Relaxed structures: Sr2InTaO6

In Sr2InTaO6, every In atom was replaced by Al, Sc or Ga. Each began in the structure of Sr2InTaO6, and the atoms and the lattice relaxed within its symmetry.

Sr2GaTaO6 (C2/m), relaxed in PBE (VASP):
{"group": "C2/m", "cell": {"a": 9.757, "b": 5.636, "c": 5.657, "beta": 125.42}, "sites": [["Ga", "2a", 0, 0, 0], ["O", "4i", 0.2491, 0.5, 0.7029], ["O", "8j", 0.0239, 0.2507, 0.7728], ["Sr", "4i", 0.2496, 0.5, 0.2473], ["Ta", "2d", 0, 0.5, 0.5]]}

Sr2GaTaO6 (C2/m), held on the lattice of Sr2InTaO6, relaxed in PBE (VASP):
{"group": "C2/m", "cell": {"a": 10.02, "b": 5.808, "c": 5.836, "beta": 125.29}, "sites": [["Ga", "2a", 0, 0, 0], ["O", "4i", 0.247, 0.5, 0.7867], ["O", "8j", 0.0208, 0.2533, 0.2748], ["Sr", "4i", 0.2498, 0, 0.7481], ["Ta", "2d", 0, 0.5, 0.5]]}
